Relaxed structures: WMoSi4

One point defect at a time was put into WMoSi4: Mo vacancy; W vacancy; Mo-on-W antisite. The perfect cell has 36 atoms. Its lattice was held, and the atoms relaxed.

A neutral Mo vacancy in WMoSi4 (C2/m), 36-atom cell, relaxed in PBEsol (Quantum ESPRESSO):
{"group": "C2/m", "cell": {"a": 12.368, "b": 9.586, "c": 8.444, "beta": 106.96}, "sites": [["Mo", "2d", 0, 0.5, 0.5], ["Mo", "4g", 0, 0.3351, 0], ["Mo", "4h", 0, 0.1658, 0.5], ["Si", "4i", 0.0839, 0, 0.7481], ["Si", "4i", 0.0841, 0.5, 0.2499], ["Si", "4i", 0.1661, 0, 0.5018], ["Si", "4i", 0.1673, 0.5, 0.0001], ["Si", "8j", 0.081, 0.1618, 0.2408], ["Si", "8j", 0.0831, 0.3327, 0.749], ["Si", "8j", 0.1636, 0.1651, 0.0017], ["Si", "8j", 0.1655, 0.3312, 0.4986], ["W", "4i", 0.2499, 0, 0.2513], ["W", "8j", 0.2491, 0.1663, 0.7503]]}

A neutral W vacancy in WMoSi4 (C2/m), 36-atom cell, relaxed in PBEsol (Quantum ESPRESSO):
{"group": "C2/m", "cell": {"a": 12.368, "b": 9.586, "c": 8.444, "beta": 106.96}, "sites": [["Mo", "4i", 0.2499, 0, 0.2516], ["Mo", "8j", 0.2491, 0.1663, 0.7503], ["Si", "4i", 0.0847, 0.5, 0.2506], ["Si", "4i", 0.0851, 0, 0.7496], ["Si", "4i", 0.1667, 0, 0.5025], ["Si", "4i", 0.1683, 0.5, 0.0008], ["Si", "8j", 0.0812, 0.1614, 0.2413], ["Si", "8j", 0.0839, 0.3329, 0.7494], ["Si", "8j", 0.1638, 0.1648, 0.0023], ["Si", "8j", 0.166, 0.3311, 0.4991], ["W", "2d", 0, 0.5, 0.5], ["W", "4g", 0, 0.335, 0], ["W", "4h", 0, 0.1656, 0.5]]}

A neutral Mo-on-W antisite in WMoSi4 (C2/m), 36-atom cell, relaxed in PBEsol (Quantum ESPRESSO):
{"group": "C2/m", "cell": {"a": 12.368, "b": 9.586, "c": 8.444, "beta": 106.96}, "sites": [["Mo", "2a", 0, 0, 0], ["Mo", "4i", 0.2498, 0, 0.2499], ["Mo", "8j", 0.2499, 0.1666, 0.75], ["Si", "4i", 0.084, 0.5, 0.2493], ["Si", "4i", 0.084, 0, 0.7495], ["Si", "4i", 0.1665, 0, 0.5014], ["Si", "4i", 0.1667, 0.5, 0.0015], ["Si", "8j", 0.0838, 0.1663, 0.2488], ["Si", "8j", 0.084, 0.3332, 0.7493], ["Si", "8j", 0.1664, 0.1665, 0.0014], ["Si", "8j", 0.1665, 0.3332, 0.5013], ["W", "2d", 0, 0.5, 0.5], ["W", "4g", 0, 0.3332, 0], ["W", "4h", 0, 0.1666, 0.5]]}
